Tetragonal Ba3Pb5O8 from first principles

Ba3Pb5O8 was built from PbO (P4/nmm) by replacing 37.5% of the Pb by Ba in an ordered pattern.

HSE06+D3: hybrid DFT (VASP), gave the structure
r2SCAN+D3(BJ): meta-GGA DFT (VASP), relaxed for itself
SevenNet-0+D3(BJ): machine-learned potential, relaxed for itself
r2SCAN: meta-GGA DFT (VASP), at the HSE06+D3 geometry

Computing times, on virtual CPUs of a shared Intel Xeon server
Method | k-points | One run
HSE06+D3 (VASP) | 2×2×2 | 6.3 min on 12 CPUs
r2SCAN+D3(BJ) (VASP) | 4×4×4 | 3.3 min on 6 CPUs
r2SCAN (VASP) | 4×4×4 | 6.5 min on 2 CPUs
mTASK (VASP) | 4×4×4 | 2.8 min on 4 CPUs
B3PW91 (VASP) | 2×2×2 | 3.8 min on 8 CPUs
SevenNet-0+D3(BJ) | n/a | under 1 s on 1 CPU
One run is the wall time to compute the 16-atom cell from scratch, at fixed geometry with those k-points, plus any analysis of its bands, orbitals and charges, which differs between methods. Semilocal runs correct the energies, forces and stresses of HSE06+D3 (VASP) for a coarse k-mesh, and a single run's time leaves them out.

The cell's proportions changed by 29% as it relaxed. A machine-learned potential finds that this structure, once disturbed, distorts and gains at least 9 meV per atom. Spin-orbit coupling is left out of the properties listed below, though the crystal holds Pb. HSE06+D3 (VASP): In tests on layered crystals, this functional mostly had a layer's own lattice within 1%, but put the layers 2 to 3% too far apart. The HSE06+D3 k-mesh is coarse, which can put its gap about 0.05 eV off.

Tetragonal, I4mm (No. 107), with a = 8.484 Å, c = 8.886 Å
O 8d (0, 0.249, 0.992), 8d (0, 0.243, 0.531)
Ba 2a (0, 0, 0.827), 4b (0, 1/2, 0.355)
Pb 2a (0, 0, 0.408), 8c (0.234, 0.234, 0.115)

Ba has 4 O at 2.45 to 2.68 Å; Pb has 4 O at 2.27 to 2.39 Å.

Property | Method and value
Band gap (eV) | HSE06+D3 gives 2.38, r2SCAN+D3(BJ) gives 1.91, r2SCAN gives 1.89
Formation energy (eV/atom) | r2SCAN+D3(BJ) gives −1.851, SevenNet-0+D3(BJ) gives −1.698
Volume per atom (Å³) | HSE06+D3 gives 19.99, r2SCAN+D3(BJ) gives 19.57, SevenNet-0+D3(BJ) gives 19.75
Harmonic-mean electron mass (m_e) | r2SCAN+D3(BJ) gives 0.921

In HSE06+D3 the gap is indirect; the valence edge is mainly O p; the conduction edge is mainly Pb p and O p.

At 0 K, SevenNet-0+D3(BJ) finds it unstable against strain.